Relaxed structures: Na

Films of Na with (111) faces were cut to different thicknesses. Each has the bulk's composition, and bare surfaces. The in-plane lattice was held at the bulk's, and all atoms relaxed.

Na (Im-3m), relaxed in mBEEF (VASP):
{"group": "Im-3m", "cell": {"a": 4.257}, "sites": [["Na", "2a", 0, 0, 0]]}

The (111) surface of Na (Im-3m), 4.8 Å film, relaxed in r2SCAN (our DFT code):
4
Lattice="5.9749 0 0 -2.9875 5.1744 0 0 0 16.6133" pbc="T T F"
Na 0 3.45 6.554
Na 0 0 8.309
Na 2.987 1.725 8.305
Na 0 3.45 10.059

The (111) surface of Na (Im-3m), 4.8 Å film, relaxed in PBEsol (our DFT code):
4
Lattice="5.9004 0 0 -2.9502 5.1099 0 0 0 16.6133" pbc="T T F"
Na 0 3.407 6.58
Na 0 0 8.331
Na 2.95 1.703 8.282
Na 0 3.407 10.033

The (111) surface of Na (Im-3m), 4.8 Å film, relaxed in mBEEF (VASP):
4
Lattice="6.0178 0 0 -3.0089 5.2115 0 0 0 16.6133" pbc="T T F"
Na 0 3.474 6.612
Na 3.009 1.737 8.262
Na 0 0 8.351
Na 0 3.474 10.001

The (111) surface of Na (Im-3m), 9.6 Å film, relaxed in r2SCAN (our DFT code):
8
Lattice="5.9749 0 0 -2.9875 5.1744 0 0 0 21.431" pbc="T T F"
Na 0 3.45 6.607
Na 2.987 1.725 7.836
Na 0 0 8.788
Na 0 3.45 10.065
Na 2.987 1.725 11.366
Na 0 0 12.643
Na 0 3.45 13.595
Na 2.987 1.725 14.824

The (111) surface of Na (Im-3m), 9.6 Å film, relaxed in PBEsol (our DFT code):
8
Lattice="5.9004 0 0 -2.9502 5.1099 0 0 0 21.431" pbc="T T F"
Na 0 3.407 6.664
Na 2.95 1.703 7.857
Na 0 0 8.808
Na 0 3.407 10.08
Na 2.95 1.703 11.351
Na 0 0 12.623
Na 0 3.407 13.574
Na 2.95 1.703 14.767

The (111) surface of Na (Im-3m), 14.5 Å film, relaxed in r2SCAN (our DFT code):
12
Lattice="5.9749 0 0 -2.9875 5.1744 0 0 0 26.2486" pbc="T T F"
Na 0 3.45 6.508
Na 2.987 1.725 7.774
Na 0 0 8.691
Na 0 3.45 10.097
Na 2.987 1.725 11.341
Na 0 0 12.458
Na 0 3.45 13.791
Na 2.987 1.725 14.908
Na 0 0 16.152
Na 0 3.45 17.558
Na 2.987 1.725 18.475
Na 0 0 19.741

The (111) surface of Na (Im-3m), 14.5 Å film, relaxed in PBEsol (our DFT code):
12
Lattice="5.9004 0 0 -2.9502 5.1099 0 0 0 26.2486" pbc="T T F"
Na 0 3.407 6.605
Na 2.95 1.703 7.821
Na 0 0 8.745
Na 0 3.407 10.144
Na 2.95 1.703 11.36
Na 0 0 12.469
Na 0 3.407 13.78
Na 2.95 1.703 14.889
Na 0 0 16.105
Na 0 3.407 17.504
Na 2.95 1.703 18.428
Na 0 0 19.644

The (111) surface of Na (Im-3m), 19.3 Å film, relaxed in r2SCAN (our DFT code):
16
Lattice="5.9749 0 0 -2.9875 5.1744 0 0 0 31.0663" pbc="T T F"
Na 0 3.45 6.496
Na 2.987 1.725 7.797
Na 0 0 8.679
Na 0 3.45 10.061
Na 2.987 1.725 11.365
Na 0 0 12.419
Na 0 3.45 13.724
Na 2.987 1.725 14.993
Na 0 0 16.073
Na 0 3.45 17.342
Na 2.987 1.725 18.647
Na 0 0 19.702
Na 0 3.45 21.005
Na 2.987 1.725 22.387
Na 0 0 23.27
Na 0 3.45 24.57

The (111) surface of Na (Im-3m), 19.3 Å film, relaxed in PBEsol (our DFT code):
16
Lattice="5.9004 0 0 -2.9502 5.1099 0 0 0 31.0663" pbc="T T F"
Na 0 3.407 6.566
Na 2.95 1.703 7.803
Na 0 0 8.714
Na 0 3.407 10.095
Na 2.95 1.703 11.366
Na 0 0 12.443
Na 0 3.407 13.735
Na 2.95 1.703 14.985
Na 0 0 16.081
Na 0 3.407 17.331
Na 2.95 1.703 18.623
Na 0 0 19.7
Na 0 3.407 20.972
Na 2.95 1.703 22.353
Na 0 0 23.263
Na 0 3.407 24.501
